Relaxed structures: CuI3

One point defect at a time was put into CuI3: I vacancy (site 1 of 3); I vacancy (site 2 of 3); O interstitial. The perfect cell has 32 atoms. Its lattice was held, and the atoms relaxed.

A neutral I vacancy (site 1 of 3) in CuI3 (P-1), 32-atom cell, relaxed in r2SCAN:
31
Lattice="5.9234 -2.833 6.8941 -9.0255 3.7969 5.8734 -5.2522 -9.7935 6.076" pbc="T T T"
I -1.433 -0.583 1.273
I -1.431 -3.929 3.568
I -2.891 -0.315 5.695
Cu -0.79 -4.877 5.902
Cu -7.525 -1.242 6.72
I -6.698 1.22 6.677
I -4.863 -5.607 6.81
Cu -5.725 -8.045 6.899
I 1.549 -5.352 6.872
I -8.53 -3.54 7.322
Cu -1.162 -1.054 7.453
I -2.065 -3.454 7.69
I -6.093 -1.945 8.751
I -4.271 -8.73 8.934
I 0.43 -1.845 9.286
I -8.648 -6.985 9.607
I -3.954 -0.103 9.864
I -2.192 -6.92 10.008
I -6.31 -5.34 11.03
I 0.164 -5.35 11.463
I -10.276 -3.596 11.619
Cu -7.313 -7.63 11.742
I -3.57 -3.268 12.069
Cu -2.762 -0.779 12.071
I -1.679 -10.102 12.176
Cu -0.898 -7.613 12.154
Cu -8.002 -4.074 12.821
I -5.329 -8.504 13.241
I -8.791 -6.371 13.99
I -6.608 -4.72 15.231
I -6.881 -8.319 17.479

A neutral I vacancy (site 1 of 3) in CuI3 (P-1), 32-atom cell, relaxed in PBEsol:
31
Lattice="5.7521 -2.8788 6.7758 -8.5491 3.8681 5.5916 -4.7933 -9.631 5.8397" pbc="T T T"
I -1.263 -3.836 3.432
I -2.714 -0.305 5.469
Cu -0.617 -4.746 5.718
Cu -6.904 -1.192 6.269
I -6.268 1.32 6.4
Cu -5.118 -7.956 6.459
I -4.382 -5.462 6.503
I 1.661 -5.265 6.764
I -8.012 -3.476 7.021
Cu -1.158 -0.997 7.358
I -1.946 -3.463 7.523
I 4.323 -3.485 7.973
I -5.688 -1.929 8.421
I -3.892 -8.631 8.624
I 0.462 -1.89 9.068
I -7.934 -6.755 9.215
I -3.539 -0.08 9.479
I -1.823 -6.789 9.668
I -5.656 -5.162 10.647
I 0.447 -5.218 11.138
I -9.466 -3.401 11.146
Cu -6.8 -7.421 11.422
I -3.213 -3.231 11.683
I -1.327 -9.987 11.81
Cu -2.518 -0.707 11.772
Cu -0.662 -7.491 11.872
Cu -7.266 -3.95 12.388
I -4.804 -8.327 12.834
I -8.266 -6.317 13.441
I -6.142 -4.645 14.702
I -6.136 -8.062 16.927

A neutral I vacancy (site 2 of 3) in CuI3 (P-1), 32-atom cell, relaxed in r2SCAN:
31
Lattice="5.9234 -2.833 6.8941 -9.0255 3.7969 5.8734 -5.2522 -9.7935 6.076" pbc="T T T"
I -1.352 -0.561 1.414
I -1.575 -3.982 3.554
I 0.773 -2.385 5.125
I -2.913 -0.341 5.69
Cu -0.347 -4.676 5.757
Cu -7.392 -1.602 6.347
Cu -5.536 -8.046 6.798
I -4.788 -5.544 6.773
I 1.711 -5.545 7.1
Cu -0.924 -1.196 7.178
I -8.539 -3.647 7.395
I -2.032 -3.485 7.758
I -6.248 -1.74 8.648
I -4.241 -8.693 9.01
I 0.372 -1.89 9.336
I -8.728 -7.048 9.575
I -4.122 -0.001 9.721
I -2.18 -6.906 10.019
I -12.838 -5.481 10.771
I -6.386 -5.387 11.04
I 0.225 -5.302 11.454
I -10.149 -3.38 11.67
Cu -7.392 -7.655 11.755
Cu -3.201 -0.506 12.062
I -1.641 -10.071 12.249
Cu -0.912 -7.562 12.242
I -3.312 -3.039 12.198
Cu -8.072 -4.22 13.061
I -5.383 -8.511 13.231
I -9.097 -6.476 13.779
I -6.722 -4.803 15.27

A neutral I vacancy (site 2 of 3) in CuI3 (P-1), 32-atom cell, relaxed in PBEsol:
31
Lattice="5.7521 -2.8788 6.7758 -8.5491 3.8681 5.5916 -4.7933 -9.631 5.8397" pbc="T T T"
I -1.39 -0.573 1.414
I -1.319 -3.885 3.425
I 0.954 -2.313 5.001
I -2.671 -0.318 5.516
Cu -0.279 -4.598 5.675
Cu -6.905 -1.537 6.034
Cu -5.078 -7.921 6.5
I -4.395 -5.412 6.508
I 1.791 -5.501 6.897
Cu -0.672 -1.222 6.883
I -8.11 -3.559 7.077
I -1.892 -3.488 7.525
I -5.876 -1.677 8.345
I -3.871 -8.575 8.706
I 0.453 -1.917 9.097
I -8.019 -6.855 9.185
I -3.713 0.101 9.412
I -1.788 -6.773 9.672
I -11.939 -5.232 10.267
I -5.772 -5.199 10.617
I 0.568 -5.197 11.082
I -9.504 -3.279 11.216
Cu -6.826 -7.438 11.43
Cu -2.933 -0.491 11.738
I -2.97 -3.012 11.783
I -1.304 -9.942 11.87
Cu -0.674 -7.404 11.935
Cu -7.407 -4.125 12.514
I -4.788 -8.333 12.793
I -8.453 -6.358 13.304
I -6.164 -4.67 14.763

A neutral O interstitial in CuI3 (P-1), 32-atom cell, relaxed in r2SCAN:
33
Lattice="5.9234 -2.833 6.8941 -9.0255 3.7969 5.8734 -5.2522 -9.7935 6.076" pbc="T T T"
I -1.374 -0.536 1.241
I -1.487 -4.04 3.545
I 0.85 -2.411 5.086
I -2.889 -0.394 5.655
Cu -0.242 -4.69 5.754
I -6.861 1.118 6.706
I -4.705 -5.571 6.828
Cu -5.602 -7.995 6.964
Cu -7.718 -1.302 7.07
Cu -0.849 -1.23 7.095
I 1.759 -5.56 7.195
I -8.362 -3.729 7.537
I -1.945 -3.502 7.726
I -5.953 -1.823 8.806
I -4.187 -8.695 9.001
I 0.421 -1.917 9.283
I -8.695 -7.098 9.575
I -3.762 0.166 9.823
I -2.114 -6.864 10.101
I -12.601 -5.377 10.639
I -6.341 -5.425 11.068
I 0.191 -5.316 11.476
I -3.658 -2.934 11.455
Cu -7.337 -7.718 11.716
I -10.068 -3.396 11.72
Cu -2.688 -0.618 12.049
I -1.559 -10.039 12.258
Cu -0.854 -7.534 12.315
O -3.413 -3.985 13.036
Cu -8.001 -4.242 13.111
I -5.328 -8.542 13.189
I -9.048 -6.503 13.787
I -6.644 -4.87 15.273

A neutral O interstitial in CuI3 (P-1), 32-atom cell, relaxed in PBEsol:
33
Lattice="5.7521 -2.8788 6.7758 -8.5491 3.8681 5.5916 -4.7933 -9.631 5.8397" pbc="T T T"
I -1.342 -0.568 1.252
I -1.232 -3.941 3.41
I 1.048 -2.321 4.975
I -2.664 -0.354 5.526
Cu -0.135 -4.592 5.653
Cu -5.013 -7.917 6.517
I -4.319 -5.426 6.507
I -6.378 1.21 6.48
Cu -7.195 -1.234 6.708
Cu -0.593 -1.236 6.812
I 1.857 -5.498 7.018
I -8.009 -3.652 7.172
I -1.796 -3.495 7.47
I -5.66 -1.935 8.558
I -3.82 -8.584 8.696
I 0.483 -1.943 9.07
I -8.028 -6.9 9.197
I -3.465 0.213 9.526
I -1.793 -6.715 9.758
I -11.75 -5.073 10.195
I -5.768 -5.234 10.61
I -3.231 -2.85 10.988
I 0.428 -5.151 11.218
I -9.404 -3.257 11.297
Cu -6.786 -7.495 11.417
I -1.221 -9.938 11.846
Cu -2.434 -0.563 11.789
Cu -0.625 -7.421 11.968
Cu -7.299 -4.136 12.549
O -3.053 -3.965 12.552
I -4.719 -8.352 12.772
I -8.371 -6.388 13.342
I -6.086 -4.754 14.769
